Relaxed structures: Y6ZnSe5

Films of Y6ZnSe5 with (010) faces were cut to different thicknesses. Each has the bulk's composition, and bare surfaces. Indices refer to the conventional cell of the ordered crystal (C2/m). The in-plane lattice was held at the bulk's, and all atoms relaxed.

Y6ZnSe5 (C2/m), relaxed in PBEsol:
{"group": "C2/m", "cell": {"a": 7.002, "b": 12.106, "c": 6.988, "beta": 109.46}, "sites": [["Se", "2d", 0, 0.5, 0.5], ["Se", "4g", 0, 0.3344, 0], ["Se", "4h", 0, 0.1701, 0.5], ["Y", "4i", 0.2448, 0, 0.7537], ["Y", "8j", 0.245, 0.1638, 0.245], ["Zn", "2a", 0, 0, 0]]}

The (010) surface of Y6ZnSe5 (C2/m), 6.1 Å film, relaxed in r2SCAN:
12
Lattice="7.0895 0.0013 0 -2.3648 6.6992 0 0 0 17.119" pbc="T T F"
Se 0 0 6.447
Se 2.362 3.35 6.446
Y 4.766 1.733 6.708
Y -0.041 4.967 6.708
Se 3.545 0.001 8.559
Y 1.128 1.714 8.559
Zn -1.182 3.35 8.559
Y 3.597 4.987 8.559
Y 4.766 1.733 10.411
Y -0.041 4.967 10.411
Se 0 0 10.672
Se 2.362 3.35 10.673

The (010) surface of Y6ZnSe5 (C2/m), 6.1 Å film, relaxed in PBEsol:
12
Lattice="6.988 0 0 -2.3321 6.6019 0 0 0 17.119" pbc="T T F"
Se 0 0 6.455
Se 2.328 3.301 6.454
Y 4.688 1.693 6.715
Y -0.032 4.909 6.715
Se 3.494 0 8.559
Y 1.131 1.674 8.559
Zn -1.166 3.301 8.559
Y 3.525 4.927 8.559
Y 4.688 1.693 10.404
Y -0.032 4.909 10.404
Se 0 0 10.664
Se 2.328 3.301 10.665

The (010) surface of Y6ZnSe5 (C2/m), 12.1 Å film, relaxed in r2SCAN:
24
Lattice="7.0895 0.0013 0 -2.3648 6.6992 0 0 0 23.1721" pbc="T T F"
Se 0 0 6.387
Se 2.362 3.35 6.384
Y 4.773 1.742 6.717
Y -0.049 4.959 6.717
Y 1.118 1.728 8.444
Y 3.606 4.973 8.444
Se 3.545 0.001 8.54
Zn -1.182 3.35 8.54
Se 0 0 10.527
Y 4.762 1.735 10.543
Y -0.038 4.966 10.543
Se 2.362 3.35 10.596
Se 3.545 0.001 12.576
Y 1.145 1.616 12.629
Se -1.182 3.35 12.645
Y 3.58 5.084 12.629
Zn 0 0 14.632
Se 2.362 3.35 14.632
Y 4.789 1.623 14.729
Y -0.064 5.077 14.729
Y 1.134 1.609 16.455
Y 3.591 5.091 16.455
Se 3.545 0.001 16.788
Se -1.182 3.35 16.785

The (010) surface of Y6ZnSe5 (C2/m), 12.1 Å film, relaxed in PBEsol:
24
Lattice="6.988 0 0 -2.3321 6.6019 0 0 0 23.1721" pbc="T T F"
Se 0 0 6.435
Se 2.328 3.301 6.431
Y 4.689 1.695 6.757
Y -0.033 4.907 6.757
Y 1.126 1.683 8.494
Y 3.53 4.919 8.494
Se 3.494 0 8.587
Zn -1.166 3.301 8.586
Se 0 0 10.536
Y 4.682 1.688 10.586
Se 2.328 3.301 10.593
Y -0.026 4.914 10.586
Se 3.494 0 12.579
Y 1.14 1.613 12.586
Se -1.166 3.301 12.636
Y 3.516 4.989 12.586
Zn 0 0 14.586
Se 2.328 3.301 14.586
Y 4.696 1.618 14.678
Y -0.04 4.984 14.678
Y 1.133 1.606 16.415
Y 3.523 4.996 16.415
Se 3.494 0 16.741
Se -1.166 3.301 16.737

The (010) surface of Y6ZnSe5 (C2/m), 18.2 Å film, relaxed in r2SCAN:
36
Lattice="7.0895 0.0013 0 -2.3648 6.6992 0 0 0 29.2252" pbc="T T F"
Se 2.362 3.35 6.349
Se 0 0 6.35
Y 4.768 1.735 6.673
Y -0.043 4.966 6.673
Y 1.119 1.725 8.403
Y 3.606 4.975 8.403
Se 3.545 0.001 8.505
Zn -1.182 3.35 8.487
Se 0 0 10.497
Y 4.763 1.734 10.49
Y -0.039 4.966 10.49
Se 2.362 3.35 10.573
Se 3.545 0.001 12.518
Y 1.143 1.615 12.625
Se -1.182 3.35 12.59
Y 3.582 5.085 12.625
Zn 0 0 14.613
Y 4.794 1.608 14.613
Se 2.362 3.35 14.613
Y -0.07 5.093 14.613
Y 1.143 1.615 16.6
Se -1.182 3.35 16.635
Y 3.582 5.085 16.6
Se 3.545 0.001 16.707
Se 0 0 18.728
Y 4.763 1.734 18.736
Se 2.362 3.35 18.652
Y -0.039 4.966 18.736
Se 3.545 0.001 20.72
Zn -1.182 3.35 20.739
Y 1.119 1.725 20.822
Y 3.606 4.975 20.822
Y 4.768 1.735 22.553
Y -0.043 4.966 22.553
Se 0 0 22.875
Se 2.362 3.35 22.876

The (010) surface of Y6ZnSe5 (C2/m), 18.2 Å film, relaxed in PBEsol:
36
Lattice="6.988 0 0 -2.3321 6.6019 0 0 0 29.2252" pbc="T T F"
Se 0 0 6.444
Se 2.328 3.301 6.442
Y 4.682 1.686 6.754
Y -0.026 4.916 6.754
Y 1.127 1.681 8.496
Y 3.529 4.921 8.496
Se 3.494 0 8.594
Zn -1.166 3.301 8.573
Se 0 0 10.552
Y 4.684 1.688 10.575
Se 2.328 3.301 10.61
Y -0.029 4.914 10.575
Se 3.494 0 12.561
Y 1.143 1.617 12.618
Se -1.166 3.301 12.623
Y 3.513 4.985 12.618
Zn 0 0 14.613
Y 4.692 1.611 14.613
Se 2.328 3.301 14.613
Y -0.036 4.991 14.613
Y 1.143 1.617 16.607
Se -1.166 3.301 16.602
Y 3.513 4.985 16.607
Se 3.494 0 16.664
Y 4.684 1.688 18.65
Se 2.328 3.301 18.615
Y -0.029 4.914 18.65
Se 0 0 18.673
Se 3.494 0 20.632
Y 1.127 1.681 20.729
Zn -1.166 3.301 20.652
Y 3.529 4.921 20.729
Y 4.682 1.686 22.471
Y -0.026 4.916 22.471
Se 0 0 22.782
Se 2.328 3.301 22.784
